Relaxed structures: InGaPSb

A uniaxial stress strained InGaPSb along [11-20]. Positive strain is tensile. Indices refer to the conventional cell of the ordered crystal (R3m). The atoms and the rest of the lattice relaxed, so that the only stress is the imposed one.

InGaPSb (R3m), -3% uniaxial strain along [11-20], relaxed in r2SCAN (VASP):
{"group": "Cm", "cell": {"a": 7.437, "b": 4.114, "c": 14.322, "beta": 99.4}, "sites": [["Ga", "2a", 0.2515, 0.5, 0.2582], ["Ga", "2a", 0.4909, 0, 0.4724], ["In", "2a", 0.013, 0, 0.0316], ["In", "2a", 0.2536, 0, 0.7469], ["P", "2a", 0.0687, 0, 0.2111], ["P", "2a", 0.3083, 0.5, 0.4261], ["Sb", "2a", 0.0527, 0.5, 0.66], ["Sb", "2a", 0.3113, 0, 0.9438]]}

InGaPSb (R3m), -3% uniaxial strain along [11-20], relaxed in PBEsol (VASP):
{"group": "Cm", "cell": {"a": 7.391, "b": 4.092, "c": 14.326, "beta": 99.51}, "sites": [["Ga", "2a", 0.2517, 0.5, 0.2582], ["Ga", "2a", 0.4927, 0, 0.4713], ["In", "2a", 0.012, 0, 0.0329], ["In", "2a", 0.2546, 0, 0.7475], ["P", "2a", 0.068, 0, 0.2116], ["P", "2a", 0.309, 0.5, 0.426], ["Sb", "2a", 0.0526, 0.5, 0.6591], ["Sb", "2a", 0.3094, 0, 0.9434]]}

InGaPSb (R3m), -1.5% uniaxial strain along [11-20], relaxed in r2SCAN (VASP):
{"group": "Cm", "cell": {"a": 7.379, "b": 4.177, "c": 14.311, "beta": 99.62}, "sites": [["Ga", "2a", 0.2522, 0.5, 0.2581], ["Ga", "2a", 0.4912, 0, 0.4724], ["In", "2a", 0.0114, 0, 0.0312], ["In", "2a", 0.2503, 0, 0.7466], ["P", "2a", 0.0697, 0, 0.2111], ["P", "2a", 0.3088, 0.5, 0.4262], ["Sb", "2a", 0.0528, 0.5, 0.6604], ["Sb", "2a", 0.3135, 0, 0.944]]}

InGaPSb (R3m), -1.5% uniaxial strain along [11-20], relaxed in PBEsol (VASP):
{"group": "Cm", "cell": {"a": 7.343, "b": 4.155, "c": 14.27, "beta": 99.64}, "sites": [["Ga", "2a", 0.2522, 0.5, 0.2578], ["Ga", "2a", 0.4914, 0, 0.4717], ["In", "2a", 0.0115, 0, 0.0319], ["In", "2a", 0.2508, 0, 0.747], ["P", "2a", 0.0695, 0, 0.2115], ["P", "2a", 0.3089, 0.5, 0.4263], ["Sb", "2a", 0.0527, 0.5, 0.6599], ["Sb", "2a", 0.3129, 0, 0.9439]]}

InGaPSb (R3m), +1.5% uniaxial strain along [11-20], relaxed in r2SCAN (VASP):
{"group": "Cm", "cell": {"a": 7.311, "b": 4.305, "c": 14.263, "beta": 100.14}, "sites": [["Ga", "2a", 0.253, 0.5, 0.2578], ["Ga", "2a", 0.491, 0, 0.4724], ["In", "2a", 0.0089, 0, 0.0303], ["In", "2a", 0.2471, 0, 0.7459], ["P", "2a", 0.0708, 0, 0.2112], ["P", "2a", 0.3092, 0.5, 0.4266], ["Sb", "2a", 0.0544, 0.5, 0.6614], ["Sb", "2a", 0.3157, 0, 0.9446]]}

InGaPSb (R3m), +1.5% uniaxial strain along [11-20], relaxed in PBEsol (VASP):
{"group": "Cm", "cell": {"a": 7.272, "b": 4.282, "c": 14.204, "beta": 100.13}, "sites": [["Ga", "2a", 0.0098, 0.5, 0.5282], ["Ga", "2a", 0.2473, 0, 0.7427], ["In", "2a", 0.2525, 0.5, 0.2539], ["In", "2a", 0.4909, 0.5, 0.9693], ["P", "2a", 0.1911, 0, 0.5733], ["P", "2a", 0.4289, 0.5, 0.7884], ["Sb", "2a", 0.1842, 0.5, 0.0555], ["Sb", "2a", 0.4453, 0, 0.3389]]}

InGaPSb (R3m), +3% uniaxial strain along [11-20], relaxed in r2SCAN (VASP):
{"group": "Cm", "cell": {"a": 7.276, "b": 4.368, "c": 14.238, "beta": 100.43}, "sites": [["Ga", "2a", 0.0087, 0.5, 0.5276], ["Ga", "2a", 0.2467, 0, 0.7424], ["In", "2a", 0.2546, 0.5, 0.2545], ["In", "2a", 0.4926, 0.5, 0.9702], ["P", "2a", 0.1904, 0, 0.5732], ["P", "2a", 0.4289, 0.5, 0.7888], ["Sb", "2a", 0.1833, 0.5, 0.0552], ["Sb", "2a", 0.4448, 0, 0.3381]]}

InGaPSb (R3m), +3% uniaxial strain along [11-20], relaxed in PBEsol (VASP):
{"group": "Cm", "cell": {"a": 7.229, "b": 4.345, "c": 14.183, "beta": 100.39}, "sites": [["Ga", "2a", 0.2533, 0.5, 0.2572], ["Ga", "2a", 0.4895, 0, 0.4716], ["In", "2a", 0.0077, 0, 0.0304], ["In", "2a", 0.2459, 0, 0.7458], ["P", "2a", 0.0721, 0, 0.2118], ["P", "2a", 0.3088, 0.5, 0.4269], ["Sb", "2a", 0.0557, 0.5, 0.6614], ["Sb", "2a", 0.3171, 0, 0.9448]]}

InGaPSb (R3m), +3% uniaxial strain along [11-20], other dimensions held, relaxed in r2SCAN (VASP):
{"group": "Cm", "cell": {"a": 7.346, "b": 4.368, "c": 14.287, "beta": 99.87}, "sites": [["Ga", "2a", 0.0091, 0.5, 0.5273], ["Ga", "2a", 0.246, 0, 0.7423], ["In", "2a", 0.2551, 0.5, 0.2545], ["In", "2a", 0.492, 0.5, 0.9705], ["P", "2a", 0.1911, 0, 0.5734], ["P", "2a", 0.4285, 0.5, 0.7892], ["Sb", "2a", 0.1829, 0.5, 0.0551], ["Sb", "2a", 0.4454, 0, 0.3377]]}

InGaPSb (R3m), +3% uniaxial strain along [11-20], other dimensions held, relaxed in PBEsol (VASP):
{"group": "Cm", "cell": {"a": 7.307, "b": 4.345, "c": 14.231, "beta": 99.85}, "sites": [["Ga", "2a", 0.0106, 0.5, 0.5279], ["Ga", "2a", 0.2467, 0, 0.7427], ["In", "2a", 0.254, 0.5, 0.2543], ["In", "2a", 0.4915, 0.5, 0.9699], ["P", "2a", 0.192, 0, 0.5732], ["P", "2a", 0.4283, 0.5, 0.7887], ["Sb", "2a", 0.1825, 0.5, 0.0551], ["Sb", "2a", 0.4445, 0, 0.3381]]}
